Relaxed structures: Sr3P4

In Sr3P4, one P atom in 16 (8-fold site) was replaced by Ge or Se. All runs used one cell of 28 atoms, in which the atoms and the lattice relaxed.

Sr3P4 (Cc), relaxed in PBEsol (VASP):
{"group": "Cc", "cell": {"a": 5.79, "b": 17.2, "c": 7.641, "beta": 112.26}, "sites": [["P", "4a", 0.276, 0.4531, 0.3188], ["P", "4a", 0.2919, 0.126, 0.3372], ["P", "4a", 0.4547, 0.124, 0.6628], ["P", "4a", 0.4572, 0.203, 0.1811], ["Sr", "4a", 0.3702, 0.375, 0], ["Sr", "4a", 0.3738, 0.0431, 0.9957], ["Sr", "4a", 0.3781, 0.2932, 0.5044]]}

Sr3P4 (Cc), relaxed in r2SCAN+rVV10 (VASP):
{"group": "Cc", "cell": {"a": 5.837, "b": 17.341, "c": 7.705, "beta": 112.25}, "sites": [["P", "4a", 0.274, 0.4523, 0.3166], ["P", "4a", 0.293, 0.1263, 0.3386], ["P", "4a", 0.4545, 0.1237, 0.6614], ["P", "4a", 0.4573, 0.2023, 0.1833], ["Sr", "4a", 0.3717, 0.375, 0], ["Sr", "4a", 0.3733, 0.0434, 0.9954], ["Sr", "4a", 0.3779, 0.2934, 0.5047]]}

Ge substituting for P (8-fold site) in Sr3P4 (Cc), 1 in 16, spin-polarized, relaxed in PBEsol (VASP):
28
Lattice="7.1371 -0.0246 2.9239 -0.0388 8.6179 -2.9025 -7.1001 0.0231 8.6814" pbc="T T T"
Sr 3.599 7.224 0.027
Ge 2.297 4.339 0.125
Sr 0.008 -0.001 1.475
P -1.285 2.985 1.502
Sr -0.037 5.769 1.47
P 2.281 1.334 2.946
P -2.411 4.3 2.909
Sr -3.548 7.228 2.89
Sr 3.59 4.3 2.969
P 4.829 7.29 2.974
Sr -0.007 2.916 4.323
P -1.152 0.019 4.358
P 1.162 0.035 4.361
P 1.318 5.659 4.418
Sr 3.545 1.413 5.81
Sr -3.548 4.322 5.826
P 2.414 4.321 5.823
P -2.239 7.251 5.839
P -4.837 1.374 5.857
P -1.256 2.934 7.24
P -5.859 5.7 7.219
Sr 0.041 5.707 7.246
Sr 0.052 0 7.278
P -1.15 8.586 7.253
Sr -3.558 1.345 8.684
P -2.406 4.175 8.682
Sr -0.063 2.879 10.098
P 1.186 0.01 10.164

Se substituting for P (8-fold site) in Sr3P4 (Cc), 1 in 16, spin-polarized, relaxed in PBEsol (VASP):
28
Lattice="7.1999 -0.0584 2.8964 -0.072 8.6048 -2.8963 -7.1697 0.034 8.6162" pbc="T T T"
P 1.025 5.681 -1.485
Se 2.206 4.343 0.027
Sr 3.557 7.137 -0.033
Sr -0.119 5.733 1.433
Sr -0.035 0.023 1.464
P -1.357 2.968 1.504
P 2.299 1.303 2.903
P -2.473 4.292 2.912
Sr 3.628 4.253 2.906
Sr -3.618 7.221 2.864
P 4.812 7.245 2.937
P -1.165 0.002 4.324
P 1.165 0.004 4.312
Sr -0.012 2.884 4.286
P 1.344 5.612 4.314
Sr -0.015 8.575 4.328
P -4.869 1.364 5.815
Sr 3.554 1.371 5.767
P 2.418 4.284 5.768
Sr -3.616 4.357 5.85
P -2.322 7.265 5.76
Sr 0.027 5.695 7.106
P -5.988 0.034 7.199
P -1.279 2.902 7.201
P -1.204 8.542 7.191
Sr -3.558 1.417 8.624
P -2.098 4.27 8.684
Sr -0.01 2.796 10.081

Se substituting for P (8-fold site) in Sr3P4 (Cc), 1 in 16, spin-polarized, relaxed in r2SCAN+rVV10 (VASP):
28
Lattice="7.3115 -0.0565 2.9212 -0.0793 8.6473 -2.8993 -7.2702 0.0525 8.6641" pbc="T T T"
Sr 3.614 7.148 -0.017
Se 2.093 4.332 0.109
Sr -0.035 0.025 1.466
P -1.421 3.01 1.515
Sr -0.156 5.779 1.474
P 2.32 1.293 2.92
P -2.54 4.316 2.934
Sr 3.678 4.292 2.909
Sr -3.672 7.276 2.904
P 4.904 7.304 2.978
P -1.173 0.016 4.346
P 1.167 0.022 4.333
Sr -0.01 2.922 4.299
P 1.39 5.65 4.359
Sr -0.004 8.637 4.364
Sr 3.6 1.382 5.802
P 2.464 4.322 5.814
P -2.314 7.327 5.817
P -4.959 1.38 5.865
Sr -3.65 4.371 5.909
P -6.087 0.063 7.25
P -1.262 2.919 7.219
Sr 0.041 5.728 7.174
P -6.068 5.804 7.172
P -1.202 8.6 7.251
Sr -3.596 1.44 8.681
P -2.13 4.252 8.693
Sr -0.015 2.854 10.141
